Ba4PbO5 (I4/mmm)

Ba4PbO5 was built from Ba4SrO5 (I4/mmm; itself made from BaO by substitution) by replacing Sr by Pb.

The geometry is from PBE (VASP, 520 eV cutoff) under symmetry constraints. Single-point runs followed with the hybrid HSE06 (VASP). Values from the machine-learned potential SevenNet-0 follow a separate relaxation.

Computing times, on virtual CPUs of a shared server
Method | k-points | One run
PBE (VASP) | 6×6×6 | 3.5 min on 1 CPU
SCAN (VASP) | 6×6×6 | 7.8 min on 2 CPUs
HSE06 (VASP) | 3×3×3 | 4.5 min on 6 CPUs
SevenNet-0 | n/a | under 1 s on 1 CPU
One run is the wall time to compute the 10-atom cell from scratch, at fixed geometry with those k-points, plus any analysis of its bands, orbitals and charges, which differs between methods.

A machine-learned potential finds that this structure, once disturbed, distorts and gains at least 43 meV per atom. Spin-orbit coupling is left out of the properties listed below, though the crystal holds Pb.

The crystal is tetragonal (I4/mmm). Its primitive cell in JSON:
{"lattice_angstrom": [[0.0, -3.9315, 0.0], [-3.9315, 0.0, 0.0], [1.9657, -1.9657, -13.8363]], "species": ["O", "O", "O", "O", "O", "Pb", "Ba", "Ba", "Ba", "Ba"], "fractional": [[0.5957, 0.4043, 0.8087], [0.0, 0.0, 0.0], [0.4043, 0.5957, 0.1913], [0.7997, 0.2003, 0.4005], [0.2003, 0.7997, 0.5995], [0.5, 0.5, 0.0], [0.6992, 0.3008, 0.6015], [0.0955, 0.9045, 0.8091], [0.9045, 0.0955, 0.1909], [0.3008, 0.6992, 0.3985]]}

Method | Band gap (eV) | Formation energy (eV/atom) | Volume per atom (Å³) | Bulk modulus (GPa)
PBE | 1.24 | −2.184 | 21.39 | n/a
HSE06 | 1.92 | n/a | n/a | n/a
SevenNet-0 | n/a | −2.254 | 21.34 | 65

In PBE the gap is direct; the valence edge is mainly O p and Pb s; the conduction edge is mainly Pb p.

At 0 K, SevenNet-0 finds it unstable, with imaginary vibration at the zone centre (down to 206i cm⁻¹).